Computed properties of MgPb2SnTe4 (C2/m)

This crystal was derived from MgPb2SnSe4 (C2/m; itself made from PbSe by substitution) by replacing Se by Te.

How was it computed?
Structure relaxed by PBEsol in our DFT code. Also run on that structure: the hybrid HSE06 (VASP) and the hybrid HISS+SOC (our DFT code). Relaxed separately: the machine-learned potential PET-OMat-S.

Computing times, on virtual CPUs of a shared AMD EPYC server
Method | k-points | One run
PBEsol (our DFT code) | 7×7×4 | 79 s on 1 CPU
r2SCAN (our DFT code) | 7×7×4 | 2.1 min on 1 CPU
mBEEF (VASP) | 7×7×4 | not given
HSE06 (VASP) | 4×4×2 | not given
HISS+SOC (our DFT code) | 4×4×2 | 4.3 min on 6 CPUs
PET-OMat-S | n/a | 1.3 s on 1 CPU
One run is the wall time to compute the 8-atom cell from scratch, at fixed geometry with those k-points, plus any analysis of its bands, orbitals and charges, which differs between methods.

HISS is a doubly range-separated hybrid on PBE, with exact exchange only at middle range.

Where are the atoms?
Monoclinic, C2/m (No. 12), with a = 14.786 Å, b = 4.439 Å, c = 7.657 Å, β = 99.8°
Mg 2a (0, 0, 0)
Te 4i (0.1189, 0, 0.361), 4i (0.3870, 0, 0.117)
Sn 2d (0, 1/2, 1/2)
Pb 4i (0.2473, 0, 0.751)

Mg has 6 Te at 3.00 to 3.01 Å; Sn has 6 Te at 3.12 to 3.13 Å.

What is known of its stability?
At 0 K, PBEsol finds no imaginary vibration at the zone centre.

What does the calculation predict?
Property | Method and value
Band gap (eV) | PBEsol gives 0.36, HSE06 gives 0.67, HISS+SOC gives 0.44
Formation energy (eV/atom) | PBEsol gives −0.456, PET-OMat-S gives −0.477
Volume per atom (Å³) | PBEsol gives 30.96, PET-OMat-S gives 32.57
Bulk modulus (GPa) | PBEsol gives 46, PET-OMat-S gives 41
Harmonic-mean electron mass (m_e) | PBEsol gives 0.194
Harmonic-mean hole mass (m_e) | PBEsol gives 0.14
Shear modulus (GPa) | PBEsol gives 25, PET-OMat-S gives 21
Debye temperature from elasticity (K) | PBEsol gives 196, PET-OMat-S gives 181

In PBEsol the gap is indirect; the valence edge is mainly Te p; the conduction edge is mainly Pb p and Mg s.